Relaxed structures from a DFT study of Ge on Ti's site in BaTiO3 (R3m)

They can include metastable forms and reference structures, such as a clean host or a free molecule. Learned potentials proposed many of the starting structures, and made any amorphous part.

A periodic cell (Ba12GeO36Ti11, charge +1, net moment 1 μB), relaxed in HSE06:
60
Lattice="-5.6797 6.5584 -4.6628 2.8399 8.198 4.6628 5.6797 6.5584 -4.6628" pbc="T T T"
Ba -0.003 13.118 -9.303
O 2.848 9.764 -6.88
O -2.828 9.863 -6.883
O 1.412 17.195 -6.878
O 1.484 12.269 -6.841
O -1.235 12.483 -6.822
O -0.067 14.52 -6.815
Ge 0.186 13.018 -5.72
Ba -2.816 11.503 -4.67
Ba 2.876 11.453 -4.677
O -2.847 6.536 -4.551
O 2.82 6.52 -4.554
O 4.298 9.04 -4.551
O 1.361 9.059 -4.553
O 0.015 11.518 -4.596
O 1.398 13.911 -4.592
O 4.207 13.969 -4.56
O -1.377 9.071 -4.549
O -1.439 13.949 -4.49
O 2.819 16.332 -4.547
Ti 5.683 9.907 -3.653
Ti 0.005 9.79 -3.59
Ti 2.893 14.775 -3.59
Ba -2.842 8.189 -2.352
Ba 5.684 13.122 -2.35
O -0.001 8.202 -2.258
Ba 2.849 8.205 -2.343
Ba -0.015 13.125 -2.303
O 4.261 15.577 -2.255
Ba 2.849 18.043 -2.347
O -1.341 5.776 -2.225
O 1.413 5.78 -2.24
O -1.476 10.693 -2.222
O 1.443 10.689 -2.237
O 4.227 10.668 -2.233
O -2.875 13.063 -2.207
O 2.827 13.073 -2.238
O -1.395 15.635 -2.207
O 1.358 15.613 -2.225
Ti 0.027 6.569 -1.314
Ti -2.859 11.477 -1.286
Ti 2.826 11.473 -1.304
Ti -0.015 16.411 -1.288
Ti 5.696 16.375 -1.286
Ba 5.667 9.812 -0.008
Ba 0.004 9.863 -0.022
Ba 2.812 14.753 -0.036
O 1.382 2.503 0.129
O 0.011 4.903 0.08
O 1.452 7.404 0.097
O 2.839 9.796 0.103
O -1.399 12.318 0.118
O 1.371 12.326 0.114
O 4.277 12.311 0.087
O 7.044 12.314 0.126
Ti 2.842 8.195 1.039
Ti 5.617 13.084 1.01
Ti -0.031 13.133 1.066
Ba 2.82 11.473 2.3
O 1.373 9.025 2.439

A periodic cell (Ba12GeO36Ti11, charge +2), relaxed in DD-RSH-CAM:
60
Lattice="-5.6797 6.5584 -4.6628 2.8399 8.198 4.6628 5.6797 6.5584 -4.6628" pbc="T T T"
O -2.847 9.768 -6.878
O 1.379 12.32 -6.905
O -0.03 14.741 -6.923
O 2.831 9.816 -6.844
Ge -0.053 13.102 -6.269
Ti 2.676 8.321 -5.807
O -0.265 12.104 -4.67
O -1.012 13.409 -4.675
Ba 0.019 16.373 -4.669
O 2.796 6.514 -4.578
O 4.284 9.034 -4.554
O 1.417 9.107 -4.556
Ba 2.797 11.55 -4.649
O 2.903 16.443 -4.558
O -2.818 6.536 -4.536
O -1.313 9.123 -4.505
O 4.313 14.002 -4.53
O 1.611 14.065 -4.533
Ti 5.635 9.785 -3.623
Ti 2.887 14.813 -3.616
Ti -0.053 9.63 -3.298
O 4.267 5.746 -2.416
Ba -2.869 8.175 -2.32
Ba 2.801 8.179 -2.284
O 1.435 10.683 -2.252
Ba 5.648 13.102 -2.318
O -1.358 15.542 -2.25
Ba 2.784 18.026 -2.345
O -1.388 5.779 -2.176
O 1.347 5.77 -2.195
O 0.004 8.207 -2.239
O -4.173 10.677 -2.235
O -1.384 10.668 -2.243
O 4.222 10.663 -2.23
O 2.868 13.044 -2.194
O -2.795 13.083 -2.24
Ba 0.064 13.142 -2.248
O 1.405 15.623 -2.197
O 4.302 15.655 -2.168
Ti -2.85 11.461 -1.274
Ti 2.877 11.48 -1.278
Ti -0.007 16.372 -1.301
Ti -0.025 6.41 -1.157
Ba 2.792 4.856 -0.006
O 7.048 12.297 0.043
Ba 2.822 14.721 0.014
O 1.341 2.48 0.102
O -0.036 4.902 0.082
O 1.521 7.352 0.134
O 2.926 9.656 0.114
Ba -0.009 9.875 0.064
O -1.361 12.347 0.117
O 1.382 12.308 0.138
O 4.281 12.284 0.1
Ti 5.692 13.125 1.001
Ti -0.009 13.121 1.055
Ti 2.614 8.265 1.285
Ba 2.845 11.478 2.296
O 1.423 9.015 2.396
Ba 2.839 8.178 4.583

A periodic cell (Ba12GeO36Ti11, charge +1, net moment 1 μB), relaxed in DD-RSH-CAM:
60
Lattice="-5.6797 6.5584 -4.6628 2.8399 8.198 4.6628 5.6797 6.5584 -4.6628" pbc="T T T"
Ba -0.029 9.866 -7.014
O -2.822 9.77 -6.87
O 2.848 9.823 -6.871
O 1.503 17.247 -6.887
O 1.233 12.379 -6.749
Ge -0.192 13.176 -6.044
Ti 2.697 8.313 -5.82
O -1.217 13.77 -4.724
Ba -0.009 16.364 -4.67
O 2.837 6.524 -4.578
O 1.425 9.055 -4.608
O 4.285 9.055 -4.581
O -0.01 11.459 -4.611
Ba 2.8 11.54 -4.645
O 4.286 13.994 -4.551
O 2.896 16.419 -4.564
O 1.419 18.872 -4.617
O -2.834 6.501 -4.517
O -1.385 9.008 -4.518
O 1.569 14.05 -4.49
Ti 5.63 9.762 -3.594
Ti 2.877 14.808 -3.6
Ti -0.129 9.664 -3.383
Ba 0.035 13.143 -2.363
O 4.209 5.739 -2.325
Ba -2.918 8.146 -2.303
O -0.005 8.222 -2.266
Ba 2.791 8.197 -2.283
O 5.63 8.212 -2.311
O -1.37 10.665 -2.307
Ba 5.664 13.124 -2.332
O -1.41 5.768 -2.196
O 1.335 5.777 -2.216
O 1.487 10.682 -2.211
O 4.246 10.685 -2.237
O -2.784 13.059 -2.241
O 2.878 13.073 -2.196
O -1.338 15.557 -2.237
O 1.425 15.619 -2.193
O 4.336 15.638 -2.198
Ti -2.883 11.493 -1.255
Ti 2.87 11.473 -1.288
Ti 0.026 16.389 -1.283
Ti -0.034 6.42 -1.175
Ba 2.806 4.913 -0.013
Ba -0.008 9.85 0.024
Ba -2.811 14.744 -0.019
Ba 2.84 14.722 0.009
O 1.346 2.504 0.103
O -0.018 4.936 0.065
O 1.505 7.389 0.115
O 2.894 9.752 0.112
O -1.353 12.324 0.125
O 1.402 12.312 0.124
O 4.324 12.314 0.124
Ti 0.043 13.082 1.036
Ti 5.71 13.149 1.024
Ti 2.691 8.277 1.201
Ba 2.868 11.461 2.318
O 1.493 8.993 2.363

A periodic cell (Ba12GeO36Ti11), relaxed in DD-RSH-CAM:
60
Lattice="-5.6797 6.5584 -4.6628 2.8399 8.198 4.6628 5.6797 6.5584 -4.6628" pbc="T T T"
Ba 0.004 13.116 -9.28
Ba 0 9.868 -6.997
O -2.842 9.791 -6.876
O 2.847 9.785 -6.873
O -1.373 12.322 -6.853
O 1.384 12.321 -6.854
O 1.465 17.248 -6.878
O 0.003 14.704 -6.849
Ge 0.005 13.11 -5.873
Ba 2.831 11.48 -4.69
O 0.002 11.494 -4.578
O -1.414 13.934 -4.575
O 1.414 13.935 -4.577
O -2.838 6.521 -4.542
O 2.844 6.523 -4.546
O 4.304 9.037 -4.545
O -1.368 9.062 -4.545
O 1.371 9.064 -4.542
O 4.2 13.965 -4.544
O 2.827 16.337 -4.546
Ti -0.002 9.834 -3.612
Ti 5.684 9.83 -3.614
Ti 2.831 14.757 -3.616
Ba -2.868 8.183 -2.339
Ba 2.875 8.183 -2.336
Ba -0.001 13.115 -2.344
Ba 5.678 13.114 -2.349
O -1.371 5.767 -2.212
O 1.375 5.773 -2.216
O 0 8.175 -2.224
O -1.455 10.694 -2.219
O 1.458 10.693 -2.214
O 4.216 10.689 -2.212
O -2.833 13.08 -2.224
O 2.832 13.078 -2.22
O -1.377 15.591 -2.22
O 1.377 15.591 -2.221
O 4.299 15.593 -2.221
Ti 0.001 6.562 -1.293
Ti -2.838 11.487 -1.293
Ti 2.839 11.479 -1.29
Ti -0.008 16.386 -1.294
Ti 5.688 16.383 -1.292
Ba 2.854 4.923 -0.035
Ba 0 9.841 -0.018
Ba 5.677 9.828 -0.03
Ba 2.843 14.755 -0.016
O 1.381 2.482 0.116
O 0.001 4.874 0.116
O 1.479 7.404 0.121
O 2.851 9.778 0.12
O -1.38 12.318 0.123
O 1.375 12.323 0.128
O 4.307 12.331 0.122
O 7.065 12.326 0.113
Ti 2.85 8.19 1.047
Ti -0.013 13.122 1.056
Ti 5.693 13.118 1.052
Ba 2.846 11.477 2.312
O 1.386 9.036 2.44

A periodic cell (Ba12GeO36Ti11, charge -2), relaxed in DD-RSH-CAM:
60
Lattice="-5.6797 6.5584 -4.6628 2.8399 8.198 4.6628 5.6797 6.5584 -4.6628" pbc="T T T"
O 1.459 12.15 -7.012
O -1.45 12.151 -6.992
O -2.845 9.793 -6.892
O 2.831 9.775 -6.899
O 1.456 17.269 -6.924
Ge -0.01 12.888 -5.933
Ba 5.67 6.569 -4.664
Ba -0.013 16.299 -4.703
O -2.866 6.527 -4.558
Ba 0.002 6.539 -4.627
O 4.241 9.107 -4.631
Ba 2.833 11.51 -4.642
O 2.865 16.417 -4.551
O 2.854 6.487 -4.535
O -1.414 8.987 -4.511
O 1.406 8.984 -4.521
O 0.001 11.284 -4.547
O 4.275 14.011 -4.542
O 1.614 14.023 -4.344
Ti 5.684 9.811 -3.577
Ti -0.008 9.736 -3.547
Ti 2.933 14.809 -3.535
O 5.648 8.431 -2.473
Ba 0 13.132 -2.385
Ba 0 3.321 -2.334
Ba -2.88 8.185 -2.307
Ba 2.866 8.186 -2.309
Ba 5.672 13.116 -2.316
Ba 2.833 17.993 -2.346
O -1.397 5.799 -2.221
O 1.372 5.794 -2.208
O -0.004 8.213 -2.221
O -1.481 10.683 -2.237
O 1.458 10.694 -2.217
O 4.205 10.732 -2.237
O -2.892 13.091 -2.155
O 2.881 13.106 -2.152
O -1.406 15.634 -2.171
O 1.388 15.647 -2.171
O 4.298 15.614 -2.17
Ti -2.847 11.479 -1.26
Ti -0.012 16.423 -1.254
Ti -0.008 6.522 -1.194
Ti 2.841 11.507 -1.226
Ti 5.693 16.455 -1.227
O 1.399 2.561 0.045
Ba 2.833 4.941 0.004
O -0.023 5.025 0.048
Ba 0.003 9.874 -0.029
O -1.379 12.307 0.046
O 1.389 7.45 0.126
O 2.804 9.852 0.125
O 1.398 12.322 0.103
O 4.278 12.276 0.124
O 7.04 12.255 0.079
O 4.052 7.45 0.304
Ti -0.05 13.143 1.05
Ti 2.744 8.261 1.118
Ti 5.721 13.09 1.067
O 1.375 9.048 2.495

A periodic cell (Ba12GeO36Ti11, charge +1, net moment 1 μB), relaxed in DD-RSH-CAM:
60
Lattice="-5.6797 6.5584 -4.6628 2.8399 8.198 4.6628 5.6797 6.5584 -4.6628" pbc="T T T"
O 2.843 9.742 -6.873
O -2.844 9.871 -6.883
O 1.55 12.232 -6.863
O 1.4 17.193 -6.884
O -1.176 12.48 -6.798
O -0.043 14.459 -6.79
Ge 0.298 12.961 -5.772
Ba 2.91 11.442 -4.665
Ba -2.776 11.53 -4.673
Ba -0.022 16.334 -4.676
O 2.811 6.503 -4.552
Ba 5.664 6.564 -4.643
O 1.378 9.047 -4.56
O 0.052 11.523 -4.616
O 1.409 13.882 -4.605
O 4.2 13.975 -4.561
O -2.855 6.532 -4.55
O 4.324 9.049 -4.539
O -1.354 9.09 -4.549
O 2.81 16.318 -4.548
Ti 5.714 9.934 -3.659
Ti 0.041 9.767 -3.582
Ti 2.913 14.772 -3.582
Ba -2.815 8.204 -2.359
Ba 5.677 13.122 -2.351
Ba 2.834 18.018 -2.36
O 0.011 8.214 -2.272
Ba 2.89 8.188 -2.326
Ba -0.023 13.139 -2.326
O 4.239 15.569 -2.258
O -1.305 5.791 -2.221
O 1.431 5.783 -2.243
O -1.494 10.711 -2.223
O 1.441 10.686 -2.25
O 4.227 10.666 -2.235
O -2.912 13.057 -2.188
O 2.826 13.064 -2.236
O 1.327 15.624 -2.223
O -1.422 15.668 -2.187
Ti 0.06 6.58 -1.312
Ti -2.873 11.484 -1.285
Ti 2.815 11.463 -1.302
Ti -0.04 16.429 -1.292
Ti 5.678 16.378 -1.276
Ba -0.001 9.873 -0.029
Ba 2.792 14.751 -0.045
O 1.394 2.513 0.139
O 0.029 4.909 0.072
O 1.405 7.414 0.087
O 2.801 9.828 0.098
O -1.409 12.32 0.112
O 1.36 12.332 0.105
O 4.259 12.304 0.077
O 7.021 12.307 0.136
O 4.142 7.446 0.257
Ti -0.042 13.138 1.042
Ti 5.586 13.063 0.997
Ti 2.786 8.231 1.061
Ba 2.805 11.478 2.293
O 1.344 9.027 2.467

A periodic cell (Ba12GeO36Ti11, charge +1, net moment 1 μB), relaxed in HSE06:
60
Lattice="-5.6797 6.5584 -4.6628 2.8399 8.198 4.6628 5.6797 6.5584 -4.6628" pbc="T T T"
Ba -0.035 9.864 -7.009
O -2.831 9.781 -6.876
O 2.854 9.821 -6.874
O 1.495 17.245 -6.891
O 1.268 12.364 -6.778
Ge -0.154 13.157 -6.013
Ti 2.695 8.312 -5.824
O -1.223 13.759 -4.696
Ba -0.006 16.367 -4.664
O 2.833 6.529 -4.575
O 4.29 9.046 -4.574
O 1.424 9.064 -4.611
O -0.003 11.488 -4.622
Ba 2.808 11.528 -4.645
O 4.286 13.99 -4.555
O 2.891 16.414 -4.568
O 1.411 18.867 -4.615
O -2.838 6.517 -4.524
O -1.385 9.02 -4.526
O 1.55 14.03 -4.514
Ti 5.642 9.759 -3.587
Ti 2.869 14.795 -3.603
Ti -0.129 9.682 -3.386
O 4.226 5.74 -2.316
Ba -2.905 8.151 -2.301
O 0.001 8.226 -2.269
Ba 2.8 8.193 -2.286
O 5.643 8.206 -2.289
O -1.371 10.669 -2.304
Ba 0.033 13.14 -2.343
Ba 5.664 13.129 -2.329
O -1.406 5.771 -2.198
O 1.349 5.773 -2.227
O 1.483 10.685 -2.217
O 4.254 10.686 -2.24
O -2.793 13.066 -2.241
O 2.877 13.082 -2.204
O -1.348 15.557 -2.241
O 1.421 15.615 -2.201
O 4.327 15.631 -2.204
Ti 2.87 11.473 -1.289
Ti 0.019 16.389 -1.283
Ti -0.028 6.423 -1.175
Ti -2.892 11.498 -1.249
Ba 2.813 4.912 -0.012
Ba -0.008 9.852 0.024
Ba -2.823 14.743 -0.01
Ba 2.833 14.727 0.011
O 1.357 2.496 0.103
O -0.012 4.936 0.065
O 1.502 7.385 0.105
O 2.898 9.754 0.103
O -1.365 12.323 0.122
O 1.395 12.317 0.126
O 4.312 12.313 0.12
Ti 0.027 13.093 1.045
Ti 5.695 13.148 1.041
Ti 2.696 8.269 1.2
Ba 2.859 11.461 2.321
O 1.486 8.993 2.362

A periodic cell (Ba12GeO36Ti11, charge +1, net moment 1 μB), relaxed in HSE06:
60
Lattice="-5.6797 6.5584 -4.6628 2.8399 8.198 4.6628 5.6797 6.5584 -4.6628" pbc="T T T"
Ba 0.006 13.116 -9.314
O -2.857 9.772 -6.882
O 2.835 9.858 -6.873
O 1.443 17.233 -6.889
O 1.231 12.483 -6.827
O 0.054 14.512 -6.82
Ge -0.202 13.001 -5.746
Ba 2.807 11.513 -4.672
Ba 0.022 16.388 -4.662
O 2.849 6.538 -4.563
O 1.372 9.078 -4.556
O -0.023 11.525 -4.602
O -1.397 13.9 -4.604
O 4.242 13.972 -4.563
O 2.84 16.371 -4.554
O -2.827 6.517 -4.535
O 4.296 9.049 -4.542
O -1.374 9.066 -4.541
O 1.459 13.964 -4.472
Ti 5.662 9.913 -3.654
Ti -0.017 9.785 -3.584
Ti 2.837 14.764 -3.617
Ba 2.827 8.185 -2.359
Ba 2.825 18.036 -2.352
Ba -2.86 8.206 -2.328
O -0.005 8.212 -2.257
Ba 0.008 13.112 -2.318
Ba 5.686 13.141 -2.334
O 4.182 5.706 -2.186
O -1.421 5.778 -2.229
O 1.326 5.783 -2.221
O 4.276 10.622 -2.226
O -1.45 10.697 -2.224
O 1.485 10.69 -2.224
O -2.842 13.081 -2.227
O 2.898 13.056 -2.211
O -1.372 15.564 -2.229
O 1.409 15.602 -2.201
O 4.327 15.628 -2.211
Ti -0.041 6.572 -1.303
Ti -2.843 11.482 -1.289
Ti 2.88 11.466 -1.297
Ti -0.009 16.372 -1.285
Ti 5.699 16.413 -1.292
Ba 2.793 4.89 -0.004
Ba -0.012 9.844 -0.02
Ba 2.866 14.752 -0.027
O 1.367 2.49 0.122
O -0.019 4.908 0.08
O 1.475 7.411 0.11
O 2.869 9.766 0.112
O -1.366 12.33 0.13
O 1.418 12.304 0.093
O 4.313 12.309 0.115
O 7.069 12.327 0.108
Ti 0.073 13.082 1.01
Ti 2.806 8.205 1.065
Ti 5.71 13.129 1.061
Ba 2.865 11.47 2.302
O 1.413 9.056 2.409
